Relaxed structures: Hf2TiWSi8

One point defect at a time was put into Hf2TiWSi8: Si vacancy (next to 3 Hf, 9 Si, 1 Ti and 1 W); Si vacancy (next to 2 Hf, 9 Si, 2 Ti and 1 W); C interstitial. The perfect cell has 24 atoms. Its lattice was held, and the atoms relaxed.

A neutral Si vacancy (next to 3 Hf, 9 Si, 1 Ti and 1 W) in Hf2TiWSi8 (C222), 24-atom cell, relaxed in PBE (VASP):
23
Lattice="4.2166 -4.3625 4.8919 4.2166 4.3625 4.8919 -4.2166 -4.3625 4.8919" pbc="T T T"
Ti 0.034 -0.003 2.437
Si -0.799 -2.169 3.673
Hf 2.086 -2.169 3.71
W 0.026 -4.263 4.857
Si 1.29 0.034 4.922
W 4.211 0.005 4.91
Si 3.43 -2.162 6.135
Hf 2.14 2.19 6.107
Si 5.076 2.157 6.126
Si 0.758 -2.186 6.158
Si -1.292 -4.425 7.229
Si 1.286 -4.38 7.33
Ti -0.015 -0.024 7.349
Si 5.578 0.021 7.323
Si 2.917 0.007 7.351
Si 0.707 -6.519 8.474
Si -0.813 -2.25 8.516
Hf 2.128 -2.206 8.576
Si 4.949 -2.133 8.634
Si 2.883 -4.382 9.828
Si 1.418 -0.043 9.781
Si 7.12 -0.001 9.779
Hf 2.061 -6.556 10.991

A neutral Si vacancy (next to 2 Hf, 9 Si, 2 Ti and 1 W) in Hf2TiWSi8 (C222), 24-atom cell, relaxed in PBE (VASP):
23
Lattice="4.2166 -4.3625 4.8919 4.2166 4.3625 4.8919 -4.2166 -4.3625 4.8919" pbc="T T T"
Hf 2.134 -2.283 3.745
Si -0.87 -2.223 3.678
W -0.056 -4.363 4.892
Si 4.158 -4.363 4.892
Si 1.309 0 4.892
W 4.16 0 4.892
Si 0.757 -2.223 6.105
Si 3.334 -2.129 6.2
Si 4.987 2.129 6.2
Si -1.406 -4.423 7.288
Si 1.294 -4.302 7.289
Ti 4.16 -4.363 7.448
Si 5.51 -0.06 7.387
Si 2.81 0.06 7.388
Si 0.77 -6.491 8.475
Si -0.883 -2.233 8.475
Hf 1.969 -2.08 8.637
Si 4.974 -2.14 8.57
Si 2.796 -4.363 9.784
Hf 1.969 -6.645 10.93
Hf 6.351 -2.08 10.931
Si 3.347 -2.14 10.997
Ti 4.16 -4.363 12.119

A neutral C interstitial in Hf2TiWSi8 (C222), 24-atom cell, relaxed in PBE (VASP):
25
Lattice="4.2166 -4.3625 4.8919 4.2166 4.3625 4.8919 -4.2166 -4.3625 4.8919" pbc="T T T"
Ti 0.048 0.039 2.528
Si -0.789 -2.175 3.664
Hf 2.187 -2.185 3.729
W -0.046 -4.334 4.896
Si 1.336 0.027 4.859
W 4.243 0.036 4.936
Si 3.097 -4.326 4.989
Si -2.708 -4.439 5.289
Si 0.849 -2.192 6.085
Hf -2.036 -2.12 6.146
Si 3.472 -2.138 6.147
Si 5.004 2.125 6.286
Si 1.351 -4.33 7.343
Si 2.968 0.041 7.312
Si -1.235 -4.339 7.439
Si 5.575 0.011 7.423
Si 0.838 -6.474 8.585
Si -0.801 -2.187 8.618
Hf 2.084 -2.102 8.574
Si 5.035 -2.113 8.587
C 0.368 -0.681 8.89
Si 2.894 -4.335 9.712
Hf 6.322 -2.155 11.018
Si 3.421 -2.077 11.03
Ti 4.202 -4.291 12.025
